Orthorhombic Ca8MnGe2O14 from first principles

The starting structure is that of Sr8PtSi2O14 (C2), with Pt replaced by Mn, Sr replaced by Ca, and Si replaced by Ge.

Method
VASP relaxed the atoms and the lattice in PBE+U, with PBE PAW potentials (O, Ca_pv, Mn_pv, Ge_d), a 520 eV cutoff, Gaussian smearing of 0.05 eV, U = 3.9 eV on Mn d and 5×5×3 k-points along the computed cell's own vectors. r2SCAN was run once at that geometry, with no U, from the same starting spins. The spins are collinear and spin–orbit coupling is left out, so no moment has an orbital part. An atom's moment is the part within a sphere round it, so the atoms' moments needn't add up to the cell's. In a test, such moments on V to Ni lay typically 0.2 to 0.4 μB from measured ordered moments.

Computing times, on virtual CPUs of a shared server
Method | k-points | Work | Runs | Total CPU time
PBE+U (VASP) | 5×5×3 | 1 cell of 25 atoms, relaxed | 2 | 2.2 h
r2SCAN (VASP) | 5×5×3 | 1 cell of 25 atoms, fixed geometry | 1 | 3.2 h
A total includes any relaxation, mostly from another method's geometry, and further runs for band edges, spin states, other properties or references, whose cells and meshes can differ.

The atoms moved far, or the cell changed much in shape, as it relaxed. So its bonds may not be those of the starting structure. The PBE+U formation energy is against the pure elements, each relaxed by the same method but with no U on Mn. It includes the fitted corrections of Wang et al. (2021) that the Materials Project uses: −0.687 eV for each O and −1.668 eV for each Mn. In a test on known compounds, such values lay typically 0.05 eV per atom from measured enthalpies, and over 0.18 in one case of ten. It doesn't show whether the crystal is stable against other compounds.

Structure
The crystal is orthorhombic (Imm2). Its 25-atom cell in JSON:
{"lattice_angstrom": [[9.6611, -2.6902, -0.2836], [9.6611, 2.6902, -0.2836], [-2.7956, 0.0, 7.0867]], "species": ["O", "O", "O", "O", "O", "O", "O", "O", "O", "O", "O", "O", "O", "O", "Ca", "Ca", "Ca", "Ca", "Ca", "Ca", "Ca", "Ca", "Mn", "Ge", "Ge"], "fractional": [[0.0598, 0.3223, 0.691], [0.6576, 0.1922, 0.9249], [0.5788, 0.6974, 0.4433], [0.9743, 0.0257, 0.7419], [0.5788, 0.6974, 0.8329], [0.3026, 0.4212, 0.1671], [0.8078, 0.3424, 0.0751], [0.1441, 0.2939, 0.219], [0.6777, 0.9402, 0.309], [0.3057, 0.8456, 0.0757], [0.9743, 0.0257, 0.2581], [0.1544, 0.6943, 0.9243], [0.7061, 0.8559, 0.781], [0.3026, 0.4212, 0.5567], [0.4822, 0.5178, 0.2016], [0.1219, 0.1319, 0.3653], [0.1219, 0.1319, 0.8885], [0.3157, 0.3283, 0.822], [0.4822, 0.5178, 0.7984], [0.8681, 0.8781, 0.1115], [0.8681, 0.8781, 0.6347], [0.6717, 0.6843, 0.178], [0.9795, 0.0205, 0.0], [0.7184, 0.6539, 0.6862], [0.3461, 0.2816, 0.3138]]}

Spin moments in μB, in the same order of atoms:
PBE+U: 0.00 −0.01 0.00 −0.03 0.00 0.00 −0.01 0.00 0.00 0.00 −0.03 0.00 0.00 0.00 0.01 0.00 0.00 −0.01 0.01 0.00 0.00 −0.01 2.98 0.00 0.00
r2SCAN: 0.00 0.02 0.00 0.00 0.00 0.00 0.02 0.00 0.00 0.02 0.00 0.02 0.00 0.00 0.01 0.00 0.00 −0.01 0.01 0.00 0.00 −0.01 2.79 0.00 0.00

Results
Net spin moment of the 25-atom cell: PBE+U gives 3.00 μB, r2SCAN gives 3.00 μB
Formation energy: PBE+U gives −2.951 eV/atom
Volume: PBE+U gives 14.56 Å³ per atom

In PBE+U the state given has parallel spins, and a gap at the computed k-points. Its spins started with sizes of 5 μB on Mn. The crystal was relaxed from a start with parallel spins. No other order was tried, so the true one is left open. The relaxation kept the symmetry of the atoms and their starting spins. Any distortions of under 0.02 Å were then averaged out. The crystal started in the space group C2 and ended in Imm2.